Crystal record: NbTaMo7 (Fmm2)

NbTaMo7 was derived from NbMo8 (I4/mmm) by replacing 12.5% of the Mo by Ta in an ordered pattern.

How was it computed?
r2SCAN: meta-GGA DFT, gave the structure
HSE06: hybrid DFT, relaxed for itself
PBEsol: plane-wave DFT, relaxed for itself

Computing times, on virtual CPUs of a shared AMD EPYC server
Method | k-points | One run
r2SCAN | 11×11×11 | 4.4 min on 2 CPUs
PBEsol | 11×11×11 | 3.4 min on 1 CPU
r2SCAN+D3(BJ) | 11×11×11 | 93 s on 2 CPUs
HSE06 | 10×10×10 | 2.2 min on 16 CPUs
One run is the wall time to compute the 9-atom cell from scratch, at fixed geometry with those k-points, plus any analysis of its bands, orbitals and charges, which differs between methods.

HSE06 tends to make a metal's bands too wide and its moments too large, so a GGA is often nearer to measurement. The density of states is a broadened average over interpolated bands, and can be 20% or more from the value at the Fermi level itself.

Where are the atoms?
The crystal is orthorhombic (Fmm2). Its primitive cell in extended XYZ format, in Å:
9
Lattice="0 0 -3.1788 4.7635 -4.7635 -1.5894 -4.7839 -4.7839 1.5894" pbc="T T T"
Nb -4.752 -4.752 -1.589
Ta -1.624 -1.624 -1.589
Mo -3.191 -3.191 0
Mo -3.171 -6.394 0
Mo -1.631 -7.934 -1.589
Mo -1.587 -4.787 -1.589
Mo 1.553 -4.749 -1.589
Mo -0.024 -6.351 0
Mo 0.014 -3.21 -3.179

What does the calculation predict?
Formation energy (eV/atom): r2SCAN gives −0.085, HSE06 gives −0.093, PBEsol gives −0.081
Volume per atom (Å³): r2SCAN gives 16.10, HSE06 gives 15.89, PBEsol gives 15.77
Bulk modulus (GPa): PBEsol gives 261
Density of states within 0.4 eV of E_F (states/eV per atom): r2SCAN gives 0.50, HSE06 gives 0.39, PBEsol gives 0.53
Shear modulus (GPa): PBEsol gives 116
Debye temperature from elasticity (K): PBEsol gives 431

It has no band gap in r2SCAN, and the states at the Fermi level are mainly Mo d. It has none in HSE06 either. The machine-learned potential SevenNet-l3i5 disagrees on the shear modulus, giving 45 GPa.

What is known of its stability?
At 0 K, PBEsol finds no imaginary vibration at the zone centre. Its r2SCAN energy of mixing from NbMo8 and NbTa8 in the I4/mmm structure is −47 meV/atom.